Ba2La6Te3S5 (Imm2)

Ba2La6Te3S5 was derived from SrLa3Te4 (Cmmm) by replacing Sr by Ba, then replacing 62.5% of the Te by S in an ordered pattern.

VASP relaxed the cell in PBEsol, with PBE PAW potentials (S, Te, Ba_sv_GW, La), a 520 eV cutoff, Gaussian smearing of 0.1 eV. That geometry also served for vdW-DF3-opt2 (Quantum ESPRESSO). A copy was also relaxed with the machine-learned potential SevenNet-l3i5.

Computing times, on virtual CPUs of a shared Intel Xeon server
Method | k-points | One run
PBEsol (VASP) | 5×5×5 | not given
vdW-DF3-opt2 (Quantum ESPRESSO) | 5×5×5 | 13 min on 8 CPUs
r2SCAN (VASP) | 5×5×5 | not given
SevenNet-l3i5 | n/a | under 1 s on 1 CPU
One run is the wall time to compute the 16-atom cell from scratch, at fixed geometry with those k-points, plus any analysis of its bands, orbitals and charges, which differs between methods.

The formation energy's elemental references include the S8 molecule. vdW-DF3-opt2 is a nonlocal van der Waals functional of the third generation, whose exchange and kernel were fitted together to molecular dimers. The density of states is a broadened average over interpolated bands, and can be 20% or more from the value at the Fermi level itself.

Method | Formation energy (eV/atom) | Volume per atom (Å³) | Bulk modulus (GPa) | Density of states within 0.4 eV of E_F (states/eV per atom)
PBEsol | −1.862 | 29.24 | n/a | 0.52
SevenNet-l3i5 | −1.827 | 30.70 | 52 | n/a
vdW-DF3-opt2 | n/a | n/a | n/a | 0.57

It has no band gap in PBEsol, and the states at the Fermi level are mainly La d and La f. PBEsol in the program GPAW has no result, as it didn't converge within the allowed steps.

At 0 K, SevenNet-l3i5 finds no imaginary vibration at the zone centre. Its PBEsol energy of mixing from BaLa3Te4 and BaLa3S4 in the Cmmm structure is +111 meV/atom.

The crystal is orthorhombic (Imm2). Its primitive cell in extended XYZ format, in Å:
16
Lattice="0 0 8.691 4.3816 -6.1418 4.3455 4.3816 6.1418 4.3455" pbc="T T T"
Ba 8.672 0 8.606
Ba 8.672 0 13.122
Te 2.296 0 10.864
Te 2.261 0 6.518
Te 6.486 0 10.864
S 6.468 0 6.518
S 4.386 -2.98 8.689
S 4.386 -2.98 13.039
S 4.386 2.98 8.689
S 4.386 2.98 13.039
La 4.484 0 8.58
La 4.484 0 4.456
La 6.546 -2.936 6.518
La 2.205 3.071 6.518
La 6.546 2.936 6.518
La 2.205 -3.071 6.518